Hf3NbPt4Ge4 (Pm)

This crystal was built from HfPtGe (Pnma) by replacing 25% of the Hf by Nb in an ordered pattern.

We optimised the atoms and lattice with plane-wave r2SCAN in VASP, keeping the symmetry. For comparison we relaxed it with the machine-learned potential MACE-MPA-0.

Computing times, on virtual CPUs of a shared Intel Xeon server
Method | k-points | One run
r2SCAN (VASP) | 5×8×4 | not given
r2SCAN (GPAW) | 5×8×4 | 6.1 min on 8 CPUs
MACE-MPA-0 | n/a | under 1 s on 1 CPU
One run is the wall time to compute the 12-atom cell from scratch, at fixed geometry with those k-points, plus any analysis of its bands, orbitals and charges, which differs between methods.

The density of states is a broadened average over interpolated bands, and can be 20% or more from the value at the Fermi level itself.

Property | r2SCAN | MACE-MPA-0
Formation energy (eV/atom) | −0.876 | −0.828
Volume per atom (Å³) | 16.54 | 16.76
Bulk modulus (GPa) | n/a | 193
Density of states within 0.4 eV of E_F (states/eV per atom) | 0.37 | n/a

It has no band gap in r2SCAN, and the states at the Fermi level are mainly Hf d, Pt d and Nb d.

At 0 K, MACE-MPA-0 finds no imaginary vibration in a supercell of 48 atoms. Its r2SCAN energy of mixing from HfPtGe and NbPtGe in the Pnma structure is +3 meV/atom.

The crystal is monoclinic (Pm). Its primitive cell in extended XYZ format, in Å:
12
Lattice="6.5656 0 -0.0122 0 3.9606 0 -0.0143 0 7.6317" pbc="T T T"
Ge 4.924 0.99 2.939
Ge 1.652 2.97 4.765
Ge 4.831 2.97 6.642
Ge 1.665 0.99 0.913
Nb 3.462 0.99 5.185
Hf 3.092 2.97 2.445
Hf 6.353 2.97 1.353
Hf 0.176 0.99 6.217
Pt 4.273 0.99 0.523
Pt 2.27 2.97 7.16
Pt 5.645 2.97 4.273
Pt 0.965 0.99 3.303